Relaxed structures: W3Co2Al3

Biaxial strain was applied to W3Co2Al3 in the (11-20) plane. Positive strain is tensile. Indices refer to the conventional cell of the ordered crystal (P-62m). The atoms and the rest of the lattice relaxed, so that the only stress is the imposed one.

W3Co2Al3 (P-62m), relaxed in SOGGA (VASP):
{"group": "P-62m", "cell": {"a": 6.907, "c": 2.719}, "sites": [["Al", "3g", 0, 0.2467, 0.5], ["Co", "2d", "1/3", "2/3", 0.5], ["W", "3f", 0, 0.6119, 0]]}

W3Co2Al3 (P-62m), relaxed in LDA (GPAW):
{"group": "P-62m", "cell": {"a": 6.878, "c": 2.697}, "sites": [["Al", "3g", 0, 0.2477, 0.5], ["Co", "2d", "1/3", "2/3", 0.5], ["W", "3f", 0, 0.6133, 0]]}

W3Co2Al3 (P-62m), relaxed in r2SCAN+SOC (our DFT code):
{"group": "P-62m", "cell": {"a": 6.956, "c": 2.721}, "sites": [["Al", "3g", 0, 0.2491, 0.5], ["Co", "2d", "1/3", "2/3", 0.5], ["W", "3f", 0, 0.6142, 0]]}

W3Co2Al3 (P-62m), relaxed in HISS (our DFT code):
{"group": "P-62m", "cell": {"a": 6.923, "c": 2.693}, "sites": [["Al", "3g", 0, 0.2476, 0.5], ["Co", "2d", "1/3", "2/3", 0.5], ["W", "3f", 0, 0.6132, 0]]}

W3Co2Al3 (P-62m), -2.4% biaxial strain in the (11-20) plane, relaxed in r2SCAN (our DFT code):
{"group": "Amm2", "cell": {"a": 2.654, "b": 11.763, "c": 7.211}, "sites": [["Al", "2b", 0.5, 0, 0.7433], ["Al", "4e", 0.5, 0.124, 0.1199], ["Co", "4e", 0.5, 0.1652, 0.5085], ["W", "2a", 0, 0, 0.3761], ["W", "4d", 0, 0.1965, 0.8118]]}

W3Co2Al3 (P-62m), -2.4% biaxial strain in the (11-20) plane, relaxed in PBEsol (our DFT code):
{"group": "Amm2", "cell": {"a": 2.651, "b": 11.716, "c": 7.189}, "sites": [["Al", "2b", 0.5, 0, 0.7448], ["Al", "4e", 0.5, 0.1233, 0.1188], ["Co", "4e", 0.5, 0.165, 0.5091], ["W", "2a", 0, 0, 0.3769], ["W", "4d", 0, 0.1973, 0.8113]]}

W3Co2Al3 (P-62m), -2.4% biaxial strain in the (11-20) plane, relaxed in SOGGA (VASP):
{"group": "Amm2", "cell": {"a": 2.654, "b": 11.676, "c": 7.166}, "sites": [["Al", "2b", 0.5, 0, 0.7457], ["Al", "4e", 0.5, 0.1227, 0.118], ["Co", "4e", 0.5, 0.165, 0.5094], ["W", "2a", 0, 0, 0.378], ["W", "4d", 0, 0.1982, 0.8108]]}

W3Co2Al3 (P-62m), -2.4% biaxial strain in the (11-20) plane, relaxed in r2SCAN+SOC (our DFT code):
{"group": "Amm2", "cell": {"a": 2.656, "b": 11.759, "c": 7.207}, "sites": [["Al", "2b", 0.5, 0, 0.7432], ["Al", "4e", 0.5, 0.1241, 0.12], ["Co", "4e", 0.5, 0.1652, 0.5085], ["W", "2a", 0, 0, 0.3763], ["W", "4d", 0, 0.1966, 0.8118]]}

W3Co2Al3 (P-62m), -2.4% biaxial strain in the (11-20) plane, relaxed in HSE06 (our DFT code):
{"group": "Amm2", "cell": {"a": 2.634, "b": 11.758, "c": 7.199}, "sites": [["Al", "2b", 0.5, 0, 0.7438], ["Al", "4e", 0.5, 0.1237, 0.1197], ["Co", "4e", 0.5, 0.1655, 0.5086], ["W", "2a", 0, 0, 0.3763], ["W", "4d", 0, 0.1963, 0.8117]]}

W3Co2Al3 (P-62m), -2.4% biaxial strain in the (11-20) plane, relaxed in HISS (our DFT code):
{"group": "Amm2", "cell": {"a": 2.628, "b": 11.703, "c": 7.165}, "sites": [["Al", "2b", 0.5, 0, 0.7448], ["Al", "4e", 0.5, 0.1231, 0.119], ["Co", "4e", 0.5, 0.1656, 0.5091], ["W", "2a", 0, 0, 0.3767], ["W", "4d", 0, 0.1974, 0.8112]]}

W3Co2Al3 (P-62m), -1.2% biaxial strain in the (11-20) plane, relaxed in r2SCAN (our DFT code):
{"group": "Amm2", "cell": {"a": 2.687, "b": 11.907, "c": 7.079}, "sites": [["Al", "2b", 0.5, 0, 0.7468], ["Al", "4e", 0.5, 0.1241, 0.1224], ["Co", "4e", 0.5, 0.166, 0.5042], ["W", "2a", 0, 0, 0.3809], ["W", "4d", 0, 0.1944, 0.8096]]}

W3Co2Al3 (P-62m), -1.2% biaxial strain in the (11-20) plane, relaxed in PBEsol (our DFT code):
{"group": "Amm2", "cell": {"a": 2.684, "b": 11.86, "c": 7.052}, "sites": [["Al", "2b", 0.5, 0, 0.7482], ["Al", "4e", 0.5, 0.1235, 0.1216], ["Co", "4e", 0.5, 0.166, 0.5044], ["W", "2a", 0, 0, 0.3818], ["W", "4d", 0, 0.195, 0.809]]}

W3Co2Al3 (P-62m), -1.2% biaxial strain in the (11-20) plane, relaxed in SOGGA (VASP):
{"group": "Amm2", "cell": {"a": 2.686, "b": 11.819, "c": 7.027}, "sites": [["Al", "2b", 0.5, 0, 0.7491], ["Al", "4e", 0.5, 0.123, 0.1211], ["Co", "4e", 0.5, 0.166, 0.5044], ["W", "2a", 0, 0, 0.3831], ["W", "4d", 0, 0.1958, 0.8083]]}

W3Co2Al3 (P-62m), -1.2% biaxial strain in the (11-20) plane, relaxed in r2SCAN+SOC (our DFT code):
{"group": "Amm2", "cell": {"a": 2.689, "b": 11.904, "c": 7.075}, "sites": [["Al", "2b", 0.5, 0, 0.7466], ["Al", "4e", 0.5, 0.1243, 0.1226], ["Co", "4e", 0.5, 0.1661, 0.5041], ["W", "2a", 0, 0, 0.3811], ["W", "4d", 0, 0.1945, 0.8095]]}

W3Co2Al3 (P-62m), -1.2% biaxial strain in the (11-20) plane, relaxed in HSE06 (our DFT code):
{"group": "Amm2", "cell": {"a": 2.667, "b": 11.903, "c": 7.069}, "sites": [["Al", "2b", 0.5, 0, 0.747], ["Al", "4e", 0.5, 0.124, 0.1224], ["Co", "4e", 0.5, 0.1663, 0.5041], ["W", "2a", 0, 0, 0.3811], ["W", "4d", 0, 0.1941, 0.8095]]}

W3Co2Al3 (P-62m), -1.2% biaxial strain in the (11-20) plane, relaxed in HISS (our DFT code):
{"group": "Amm2", "cell": {"a": 2.661, "b": 11.847, "c": 7.036}, "sites": [["Al", "2b", 0.5, 0, 0.7478], ["Al", "4e", 0.5, 0.1235, 0.1219], ["Co", "4e", 0.5, 0.1664, 0.5041], ["W", "2a", 0, 0, 0.3823], ["W", "4d", 0, 0.1949, 0.809]]}

W3Co2Al3 (P-62m), +1.2% biaxial strain in the (11-20) plane, relaxed in r2SCAN (our DFT code):
{"group": "Amm2", "cell": {"a": 2.752, "b": 12.196, "c": 6.861}, "sites": [["Al", "2b", 0.5, 0, 0.2451], ["Al", "4e", 0.5, 0.1248, 0.8744], ["Co", "4e", 0.5, 0.1668, 0.503], ["W", "2a", 0, 0, 0.6106], ["W", "4d", 0, 0.1919, 0.1948]]}

W3Co2Al3 (P-62m), +1.2% biaxial strain in the (11-20) plane, relaxed in PBEsol (our DFT code):
{"group": "Amm2", "cell": {"a": 2.749, "b": 12.148, "c": 6.833}, "sites": [["Al", "2b", 0.5, 0, 0.2443], ["Al", "4e", 0.5, 0.1243, 0.8748], ["Co", "4e", 0.5, 0.1668, 0.503], ["W", "2a", 0, 0, 0.6099], ["W", "4d", 0, 0.1924, 0.1951]]}

W3Co2Al3 (P-62m), +1.2% biaxial strain in the (11-20) plane, relaxed in SOGGA (VASP):
{"group": "Amm2", "cell": {"a": 2.752, "b": 12.106, "c": 6.811}, "sites": [["Al", "2b", 0.5, 0, 0.2433], ["Al", "4e", 0.5, 0.1239, 0.8753], ["Co", "4e", 0.5, 0.1668, 0.503], ["W", "2a", 0, 0, 0.6085], ["W", "4d", 0, 0.1931, 0.1958]]}

W3Co2Al3 (P-62m), +1.2% biaxial strain in the (11-20) plane, relaxed in r2SCAN+SOC (our DFT code):
{"group": "Amm2", "cell": {"a": 2.754, "b": 12.193, "c": 6.859}, "sites": [["Al", "2b", 0.5, 0, 0.2455], ["Al", "4e", 0.5, 0.125, 0.8742], ["Co", "4e", 0.5, 0.1668, 0.5029], ["W", "2a", 0, 0, 0.6106], ["W", "4d", 0, 0.192, 0.1948]]}

W3Co2Al3 (P-62m), +1.2% biaxial strain in the (11-20) plane, relaxed in HSE06 (our DFT code):
{"group": "Amm2", "cell": {"a": 2.732, "b": 12.192, "c": 6.861}, "sites": [["Al", "2b", 0.5, 0, 0.2447], ["Al", "4e", 0.5, 0.1248, 0.8743], ["Co", "4e", 0.5, 0.1667, 0.503], ["W", "2a", 0, 0, 0.6115], ["W", "4d", 0, 0.1918, 0.1946]]}

W3Co2Al3 (P-62m), +1.2% biaxial strain in the (11-20) plane, relaxed in HISS (our DFT code):
{"group": "Amm2", "cell": {"a": 2.725, "b": 12.135, "c": 6.83}, "sites": [["Al", "2b", 0.5, 0, 0.2436], ["Al", "4e", 0.5, 0.1244, 0.8747], ["Co", "4e", 0.5, 0.1666, 0.5031], ["W", "2a", 0, 0, 0.6097], ["W", "4d", 0, 0.1925, 0.1955]]}

W3Co2Al3 (P-62m), +2.4% biaxial strain in the (11-20) plane, relaxed in r2SCAN (our DFT code):
{"group": "Amm2", "cell": {"a": 2.785, "b": 12.341, "c": 6.779}, "sites": [["Al", "2b", 0.5, 0, 0.2424], ["Al", "4e", 0.5, 0.1254, 0.8736], ["Co", "4e", 0.5, 0.1667, 0.5049], ["W", "2a", 0, 0, 0.6081], ["W", "4d", 0, 0.1915, 0.1962]]}

W3Co2Al3 (P-62m), +2.4% biaxial strain in the (11-20) plane, relaxed in PBEsol (our DFT code):
{"group": "Amm2", "cell": {"a": 2.782, "b": 12.292, "c": 6.752}, "sites": [["Al", "2b", 0.5, 0, 0.2418], ["Al", "4e", 0.5, 0.1248, 0.874], ["Co", "4e", 0.5, 0.1666, 0.5049], ["W", "2a", 0, 0, 0.6075], ["W", "4d", 0, 0.1921, 0.1964]]}

W3Co2Al3 (P-62m), +2.4% biaxial strain in the (11-20) plane, relaxed in SOGGA (VASP):
{"group": "Amm2", "cell": {"a": 2.784, "b": 12.25, "c": 6.729}, "sites": [["Al", "2b", 0.5, 0, 0.2408], ["Al", "4e", 0.5, 0.1244, 0.8745], ["Co", "4e", 0.5, 0.1665, 0.5049], ["W", "2a", 0, 0, 0.606], ["W", "4d", 0, 0.1929, 0.1972]]}

W3Co2Al3 (P-62m), +2.4% biaxial strain in the (11-20) plane, relaxed in LDA (GPAW):
{"group": "Amm2", "cell": {"a": 2.762, "b": 12.199, "c": 6.697}, "sites": [["Al", "2b", 0.5, 0, 0.2418], ["Al", "4e", 0.5, 0.1248, 0.874], ["Co", "4e", 0.5, 0.1666, 0.505], ["W", "2a", 0, 0, 0.6073], ["W", "4d", 0, 0.1922, 0.1965]]}

W3Co2Al3 (P-62m), +2.4% biaxial strain in the (11-20) plane, relaxed in r2SCAN+SOC (our DFT code):
{"group": "Amm2", "cell": {"a": 2.787, "b": 12.337, "c": 6.778}, "sites": [["Al", "2b", 0.5, 0, 0.2428], ["Al", "4e", 0.5, 0.1255, 0.8734], ["Co", "4e", 0.5, 0.1666, 0.5048], ["W", "2a", 0, 0, 0.6081], ["W", "4d", 0, 0.1916, 0.1963]]}

W3Co2Al3 (P-62m), +2.4% biaxial strain in the (11-20) plane, relaxed in HSE06 (our DFT code):
{"group": "Amm2", "cell": {"a": 2.764, "b": 12.337, "c": 6.785}, "sites": [["Al", "2b", 0.5, 0, 0.2421], ["Al", "4e", 0.5, 0.1254, 0.8733], ["Co", "4e", 0.5, 0.1665, 0.505], ["W", "2a", 0, 0, 0.6094], ["W", "4d", 0, 0.1912, 0.196]]}

W3Co2Al3 (P-62m), +2.4% biaxial strain in the (11-20) plane, relaxed in HISS (our DFT code):
{"group": "Amm2", "cell": {"a": 2.758, "b": 12.278, "c": 6.757}, "sites": [["Al", "2b", 0.5, 0, 0.2411], ["Al", "4e", 0.5, 0.1252, 0.8737], ["Co", "4e", 0.5, 0.1662, 0.5051], ["W", "2a", 0, 0, 0.6075], ["W", "4d", 0, 0.1918, 0.1968]]}

W3Co2Al3 (P-62m), +2.4% biaxial strain in the (11-20) plane, other dimensions held, relaxed in r2SCAN (our DFT code):
{"group": "Amm2", "cell": {"a": 2.785, "b": 12.341, "c": 6.958}, "sites": [["Al", "2b", 0.5, 0, 0.2483], ["Al", "4e", 0.5, 0.1262, 0.8731], ["Co", "4e", 0.5, 0.1668, 0.5025], ["W", "2a", 0, 0, 0.6119], ["W", "4d", 0, 0.1916, 0.1942]]}

W3Co2Al3 (P-62m), +2.4% biaxial strain in the (11-20) plane, other dimensions held, relaxed in PBEsol (our DFT code):
{"group": "Amm2", "cell": {"a": 2.782, "b": 12.292, "c": 6.93}, "sites": [["Al", "2b", 0.5, 0, 0.2471], ["Al", "4e", 0.5, 0.1255, 0.8738], ["Co", "4e", 0.5, 0.1668, 0.5026], ["W", "2a", 0, 0, 0.6108], ["W", "4d", 0, 0.1922, 0.1947]]}

W3Co2Al3 (P-62m), +2.4% biaxial strain in the (11-20) plane, other dimensions held, relaxed in SOGGA (VASP):
{"group": "Amm2", "cell": {"a": 2.784, "b": 12.25, "c": 6.907}, "sites": [["Al", "2b", 0.5, 0, 0.246], ["Al", "4e", 0.5, 0.125, 0.8743], ["Co", "4e", 0.5, 0.1667, 0.5026], ["W", "2a", 0, 0, 0.6093], ["W", "4d", 0, 0.193, 0.1954]]}

W3Co2Al3 (P-62m), +2.4% biaxial strain in the (11-20) plane, other dimensions held, relaxed in r2SCAN+SOC (our DFT code):
{"group": "Amm2", "cell": {"a": 2.787, "b": 12.337, "c": 6.956}, "sites": [["Al", "2b", 0.5, 0, 0.2488], ["Al", "4e", 0.5, 0.1265, 0.8729], ["Co", "4e", 0.5, 0.1668, 0.5025], ["W", "2a", 0, 0, 0.6118], ["W", "4d", 0, 0.1917, 0.1943]]}

W3Co2Al3 (P-62m), +2.4% biaxial strain in the (11-20) plane, other dimensions held, relaxed in HSE06 (our DFT code):
{"group": "Amm2", "cell": {"a": 2.764, "b": 12.337, "c": 6.956}, "sites": [["Al", "2b", 0.5, 0, 0.2476], ["Al", "4e", 0.5, 0.126, 0.8732], ["Co", "4e", 0.5, 0.1667, 0.5026], ["W", "2a", 0, 0, 0.6126], ["W", "4d", 0, 0.1915, 0.1941]]}

W3Co2Al3 (P-62m), +2.4% biaxial strain in the (11-20) plane, other dimensions held, relaxed in HISS (our DFT code):
{"group": "Amm2", "cell": {"a": 2.758, "b": 12.278, "c": 6.923}, "sites": [["Al", "2b", 0.5, 0, 0.2463], ["Al", "4e", 0.5, 0.1256, 0.8736], ["Co", "4e", 0.5, 0.1666, 0.5028], ["W", "2a", 0, 0, 0.6106], ["W", "4d", 0, 0.1922, 0.1952]]}
